Relaxed structures: CoNi3B2

Films of CoNi3B2 with (110) faces were cut to different thicknesses. Each has the bulk's composition, and bare surfaces. Indices refer to the conventional cell of the ordered crystal (Fmm2). On the tetragonal axes of the simpler crystal in which Co and Ni aren't told apart, (110) is of the type {112}. The in-plane lattice was held at the bulk's, and all atoms relaxed.

CoNi3B2 (Fmm2), spin-polarized, relaxed in PBE (VASP):
{"group": "Fmm2", "cell": {"a": 4.236, "b": 7.038, "c": 7.043}, "sites": [["B", "8b", 0.25, 0.25, 0.2519], ["Co", "4a", 0, 0, 0.329], ["Ni", "4a", 0, 0, 0.6664], ["Ni", "8c", 0, 0.169, 0.0004]]}

The (110) surface of CoNi3B2 (Fmm2), 3.6 Å film, spin-polarized, relaxed in PBE (VASP):
12
Lattice="7.0429 0 0 0 4.107 0 0 0 16.041" pbc="T T F"
Ni 3.516 1.891 6.718
Ni 5.792 3.028 7.042
Co 1.259 3.03 7.112
B 1.893 0.941 7.277
B 5.151 0.931 7.258
Ni 7.039 1.006 7.979
Ni 3.517 3.931 8.062
B 1.63 4.007 8.783
B 5.414 3.997 8.764
Co 4.78 1.907 8.929
Ni 2.27 1.909 8.999
Ni 7.038 3.047 9.323

The (110) surface of CoNi3B2 (Fmm2), 7.3 Å film, spin-polarized, relaxed in PBE (VASP):
24
Lattice="7.0429 0 0 0 4.107 0 0 0 19.6702" pbc="T T F"
Ni 3.506 1.894 6.625
Ni 5.812 3.039 7.127
B 1.851 0.933 7.213
B 5.173 0.944 7.242
Co 1.232 3.035 7.178
Ni 3.519 3.943 7.765
Ni 7.035 0.95 8.043
B 1.752 3.997 8.91
B 5.278 3.982 8.892
Ni 2.365 1.941 8.98
Co 4.727 1.932 8.97
Ni 0.008 2.963 9.472
Ni 3.529 3.897 10.198
Co 1.206 0.821 10.7
Ni 5.887 0.813 10.69
B 1.757 2.878 10.779
B 5.273 2.863 10.76
Ni 3.513 1.803 11.627
Ni 7.04 2.917 11.905
B 1.652 1.809 12.428
B 5.373 1.82 12.457
Ni 2.29 3.822 12.543
Co 4.754 3.825 12.492
Ni 7.027 0.86 13.045
